Relaxed structures: GaAl5N5Sb

Biaxial strain was applied to GaAl5N5Sb in the (0001) plane. Positive strain is tensile. Indices refer to the conventional cell of the ordered crystal (P3m1). The atoms and the rest of the lattice relaxed, so that the only stress is the imposed one.

GaAl5N5Sb (P3m1), unstable to distortion according to a learned potential, relaxed in r2SCAN+rVV10 (VASP):
{"group": "P3m1", "cell": {"a": 3.1, "c": 18.845}, "sites": [["Al", "1a", 0, 0, 0.0268], ["Al", "1a", 0, 0, 0.2902], ["Al", "1b", "1/3", "2/3", 0.1585], ["Al", "1b", "1/3", "2/3", 0.4226], ["Al", "1b", "1/3", "2/3", 0.8952], ["Ga", "1a", 0, 0, 0.7577], ["N", "1a", 0, 0, 0.1278], ["N", "1a", 0, 0, 0.3913], ["N", "1a", 0, 0, 0.8652], ["N", "1b", "1/3", "2/3", 0.2595], ["N", "1b", "1/3", "2/3", 0.9962], ["Sb", "1b", "1/3", "2/3", 0.5691]]}

GaAl5N5Sb (P3m1), unstable to distortion according to a learned potential, relaxed in rev-vdW-DF2 (VASP):
{"group": "P3m1", "cell": {"a": 3.123, "c": 18.832}, "sites": [["Al", "1a", 0, 0, 0.026], ["Al", "1a", 0, 0, 0.2913], ["Al", "1b", "1/3", "2/3", 0.1586], ["Al", "1b", "1/3", "2/3", 0.4246], ["Al", "1b", "1/3", "2/3", 0.8935], ["Ga", "1a", 0, 0, 0.7543], ["N", "1a", 0, 0, 0.1277], ["N", "1a", 0, 0, 0.3931], ["N", "1a", 0, 0, 0.8633], ["N", "1b", "1/3", "2/3", 0.2603], ["N", "1b", "1/3", "2/3", 0.9953], ["Sb", "1b", "1/3", "2/3", 0.572]]}

GaAl5N5Sb (P3m1), +0.75% biaxial strain in the (0001) plane, relaxed in r2SCAN+rVV10 (VASP):
{"group": "P3m1", "cell": {"a": 3.123, "c": 18.783}, "sites": [["Al", "1a", 0, 0, 0.0267], ["Al", "1a", 0, 0, 0.2898], ["Al", "1b", "1/3", "2/3", 0.1583], ["Al", "1b", "1/3", "2/3", 0.4221], ["Al", "1b", "1/3", "2/3", 0.8952], ["Ga", "1a", 0, 0, 0.7575], ["N", "1a", 0, 0, 0.1281], ["N", "1a", 0, 0, 0.3913], ["N", "1a", 0, 0, 0.8657], ["N", "1b", "1/3", "2/3", 0.2597], ["N", "1b", "1/3", "2/3", 0.9966], ["Sb", "1b", "1/3", "2/3", 0.5692]]}

GaAl5N5Sb (P3m1), +0.75% biaxial strain in the (0001) plane, relaxed in rev-vdW-DF2 (VASP):
{"group": "P3m1", "cell": {"a": 3.146, "c": 18.756}, "sites": [["Al", "1a", 0, 0, 0.0257], ["Al", "1a", 0, 0, 0.291], ["Al", "1b", "1/3", "2/3", 0.1584], ["Al", "1b", "1/3", "2/3", 0.4243], ["Al", "1b", "1/3", "2/3", 0.8933], ["Ga", "1a", 0, 0, 0.7538], ["N", "1a", 0, 0, 0.128], ["N", "1a", 0, 0, 0.3933], ["N", "1a", 0, 0, 0.8636], ["N", "1b", "1/3", "2/3", 0.2606], ["N", "1b", "1/3", "2/3", 0.9956], ["Sb", "1b", "1/3", "2/3", 0.5725]]}

GaAl5N5Sb (P3m1), +1.5% biaxial strain in the (0001) plane, relaxed in r2SCAN+rVV10 (VASP):
{"group": "P3m1", "cell": {"a": 3.147, "c": 18.726}, "sites": [["Al", "1a", 0, 0, 0.0266], ["Al", "1a", 0, 0, 0.2894], ["Al", "1b", "1/3", "2/3", 0.158], ["Al", "1b", "1/3", "2/3", 0.4214], ["Al", "1b", "1/3", "2/3", 0.8954], ["Ga", "1a", 0, 0, 0.7574], ["N", "1a", 0, 0, 0.1283], ["N", "1a", 0, 0, 0.3912], ["N", "1a", 0, 0, 0.8663], ["N", "1b", "1/3", "2/3", 0.2597], ["N", "1b", "1/3", "2/3", 0.9971], ["Sb", "1b", "1/3", "2/3", 0.5692]]}

GaAl5N5Sb (P3m1), +1.5% biaxial strain in the (0001) plane, relaxed in rev-vdW-DF2 (VASP):
{"group": "P3m1", "cell": {"a": 3.169, "c": 18.67}, "sites": [["Al", "1a", 0, 0, 0.0255], ["Al", "1a", 0, 0, 0.2908], ["Al", "1b", "1/3", "2/3", 0.1581], ["Al", "1b", "1/3", "2/3", 0.4242], ["Al", "1b", "1/3", "2/3", 0.8931], ["Ga", "1a", 0, 0, 0.753], ["N", "1a", 0, 0, 0.1282], ["N", "1a", 0, 0, 0.3936], ["N", "1a", 0, 0, 0.8638], ["N", "1b", "1/3", "2/3", 0.2609], ["N", "1b", "1/3", "2/3", 0.9958], ["Sb", "1b", "1/3", "2/3", 0.5731]]}

GaAl5N5Sb (P3m1), +2.25% biaxial strain in the (0001) plane, relaxed in r2SCAN+rVV10 (VASP):
{"group": "P3m1", "cell": {"a": 3.17, "c": 18.653}, "sites": [["Al", "1a", 0, 0, 0.0264], ["Al", "1a", 0, 0, 0.2891], ["Al", "1b", "1/3", "2/3", 0.1577], ["Al", "1b", "1/3", "2/3", 0.4211], ["Al", "1b", "1/3", "2/3", 0.8953], ["Ga", "1a", 0, 0, 0.7571], ["N", "1a", 0, 0, 0.1286], ["N", "1a", 0, 0, 0.3913], ["N", "1a", 0, 0, 0.8666], ["N", "1b", "1/3", "2/3", 0.2599], ["N", "1b", "1/3", "2/3", 0.9974], ["Sb", "1b", "1/3", "2/3", 0.5695]]}

GaAl5N5Sb (P3m1), +2.25% biaxial strain in the (0001) plane, relaxed in rev-vdW-DF2 (VASP):
{"group": "P3m1", "cell": {"a": 3.193, "c": 18.592}, "sites": [["Al", "1a", 0, 0, 0.0252], ["Al", "1a", 0, 0, 0.2905], ["Al", "1b", "1/3", "2/3", 0.1579], ["Al", "1b", "1/3", "2/3", 0.4238], ["Al", "1b", "1/3", "2/3", 0.8929], ["Ga", "1a", 0, 0, 0.7525], ["N", "1a", 0, 0, 0.1285], ["N", "1a", 0, 0, 0.3938], ["N", "1a", 0, 0, 0.8641], ["N", "1b", "1/3", "2/3", 0.2611], ["N", "1b", "1/3", "2/3", 0.9961], ["Sb", "1b", "1/3", "2/3", 0.5736]]}

GaAl5N5Sb (P3m1), +2.25% biaxial strain in the (0001) plane, other dimensions held, relaxed in r2SCAN+rVV10 (VASP):
{"group": "P3m1", "cell": {"a": 3.17, "c": 18.846}, "sites": [["Al", "1a", 0, 0, 0.0273], ["Al", "1a", 0, 0, 0.2881], ["Al", "1b", "1/3", "2/3", 0.1577], ["Al", "1b", "1/3", "2/3", 0.419], ["Al", "1b", "1/3", "2/3", 0.8972], ["Ga", "1a", 0, 0, 0.7603], ["N", "1a", 0, 0, 0.1285], ["N", "1a", 0, 0, 0.3894], ["N", "1a", 0, 0, 0.8687], ["N", "1b", "1/3", "2/3", 0.2589], ["N", "1b", "1/3", "2/3", 0.9984], ["Sb", "1b", "1/3", "2/3", 0.5663]]}

GaAl5N5Sb (P3m1), +2.25% biaxial strain in the (0001) plane, other dimensions held, relaxed in rev-vdW-DF2 (VASP):
{"group": "P3m1", "cell": {"a": 3.193, "c": 18.832}, "sites": [["Al", "1a", 0, 0, 0.0265], ["Al", "1a", 0, 0, 0.2892], ["Al", "1b", "1/3", "2/3", 0.1579], ["Al", "1b", "1/3", "2/3", 0.4213], ["Al", "1b", "1/3", "2/3", 0.8954], ["Ga", "1a", 0, 0, 0.7565], ["N", "1a", 0, 0, 0.1285], ["N", "1a", 0, 0, 0.3913], ["N", "1a", 0, 0, 0.8666], ["N", "1b", "1/3", "2/3", 0.2599], ["N", "1b", "1/3", "2/3", 0.9974], ["Sb", "1b", "1/3", "2/3", 0.5694]]}
